Relaxed structures: Ni2MnSi

In Ni2MnSi, every Ni atom was replaced by Ga, Rh or Ag. Each began in the structure of Ni2MnSi, and the atoms and the lattice relaxed within its symmetry.

Ni2MnSi (Fm-3m), spin-polarized, relaxed in revPBE (SIESTA):
{"group": "Fm-3m", "cell": {"a": 5.746}, "sites": [["Mn", "4a", 0, 0, 0], ["Ni", "8c", 0.25, 0.25, 0.25], ["Si", "4b", 0, 0, 0.5]]}

Ga2MnSi (Fm-3m), spin-polarized, not the ground state, unstable to distortion according to a learned potential, relaxed in PBE (GPAW):
{"group": "Fm-3m", "cell": {"a": 6.398}, "sites": [["Ga", "8c", 0.25, 0.25, 0.25], ["Mn", "4a", 0, 0, 0], ["Si", "4b", 0, 0, 0.5]]}

Rh2MnSi (Fm-3m), spin-polarized, relaxed in PBE (GPAW):
{"group": "Fm-3m", "cell": {"a": 6.001}, "sites": [["Mn", "4a", 0, 0, 0], ["Rh", "8c", 0.25, 0.25, 0.25], ["Si", "4b", 0, 0, 0.5]]}

Ag2MnSi (Fm-3m), spin-polarized, unstable to distortion according to a learned potential, relaxed in PBE (GPAW):
{"group": "Fm-3m", "cell": {"a": 6.391}, "sites": [["Ag", "8c", 0.25, 0.25, 0.25], ["Mn", "4a", 0, 0, 0], ["Si", "4b", 0, 0, 0.5]]}

Ag2MnSi (Fm-3m), spin-polarized, unstable to distortion according to a learned potential, relaxed in r2SCAN (VASP):
{"group": "Fm-3m", "cell": {"a": 6.362}, "sites": [["Ag", "8c", 0.25, 0.25, 0.25], ["Mn", "4a", 0, 0, 0], ["Si", "4b", 0, 0, 0.5]]}

Ag2MnSi (Fm-3m), spin-polarized, unstable to distortion according to a learned potential, relaxed in revPBE (SIESTA):
{"group": "Fm-3m", "cell": {"a": 6.457}, "sites": [["Ag", "8c", 0.25, 0.25, 0.25], ["Mn", "4a", 0, 0, 0], ["Si", "4b", 0, 0, 0.5]]}

Ga2MnSi (Fm-3m), held on the lattice of Ni2MnSi, spin-polarized, relaxed in PBEsol (VASP):
{"group": "Fm-3m", "cell": {"a": 5.62}, "sites": [["Ga", "8c", 0.25, 0.25, 0.25], ["Mn", "4a", 0, 0, 0], ["Si", "4b", 0, 0, 0.5]]}

Ga2MnSi (Fm-3m), held on the lattice of Ni2MnSi, spin-polarized, relaxed in PBE (GPAW):
{"group": "Fm-3m", "cell": {"a": 5.7}, "sites": [["Ga", "8c", 0.25, 0.25, 0.25], ["Mn", "4a", 0, 0, 0], ["Si", "4b", 0, 0, 0.5]]}
